Sr2ZnCdO2Te2 (Cm)

This crystal was built from SrZnOTe (Cmc21) by replacing 50% of the Zn by Cd in an ordered pattern.

HSE06: hybrid DFT (our DFT code), gave the structure
r2SCAN: meta-GGA DFT (our DFT code), relaxed for itself
MACE-MPA-0+D3(BJ): machine-learned potential, relaxed for itself

Computing times, on virtual CPUs of a shared AMD EPYC server
Method | k-points | One run
HSE06 (our DFT code) | 6×6×4 | 67 s on 4 CPUs
r2SCAN (our DFT code) | 6×6×4 | 2.2 min on 1 CPU
MS2 (VASP) | 6×6×4 | not given
TPSSh (VASP) | 4×4×2 | not given
MACE-MPA-0+D3(BJ) | n/a | under 1 s on 1 CPU
One run is the wall time to compute the 8-atom cell from scratch, at fixed geometry with those k-points, plus any analysis of its bands, orbitals and charges, which differs between methods.

Spin-orbit coupling is left out of the properties listed below, though the crystal holds Te.

{"space_group": "Cm (No. 8)", "abc_angstrom": [14.303, 4.288, 6.561], "angles": [90, 92.38, 90], "sites": [["O", "2a", 0.5654, 0, 0.0311], ["O", "2a", 0.4304, 0, 0.5732], ["Cd", "2a", 0.5447, 0, 0.3642], ["Zn", "2a", 0.4492, 0, 0.8706], ["Sr", "2a", 0.8513, 0, 0.516], ["Sr", "2a", 0.1458, 0, 0.9949], ["Te", "2a", 0.8506, 0, 0.0141], ["Te", "2a", 0.1626, 0, 0.4984]]}

At 0 K, HSE06 finds no imaginary vibration at the zone centre. Its HSE06 energy of mixing from SrZnOTe and SrCdOTe in the Cmc21 structure is −6 meV/atom.

Method | Band gap (eV) | Formation energy (eV/atom) | Volume per atom (Å³) | Bulk modulus (GPa)
HSE06 | 2.36 | −1.652 | 25.13 | n/a
r2SCAN | 2.04 | −1.748 | 25.01 | n/a
MACE-MPA-0+D3(BJ) | n/a | −1.640 | 24.31 | 44

In HSE06 the gap is direct. PBEsol+D3 in the program GPAW disagrees on the band gap, giving 1.35 eV. TASK in the program GPAW has no result, as it didn't converge within the allowed steps.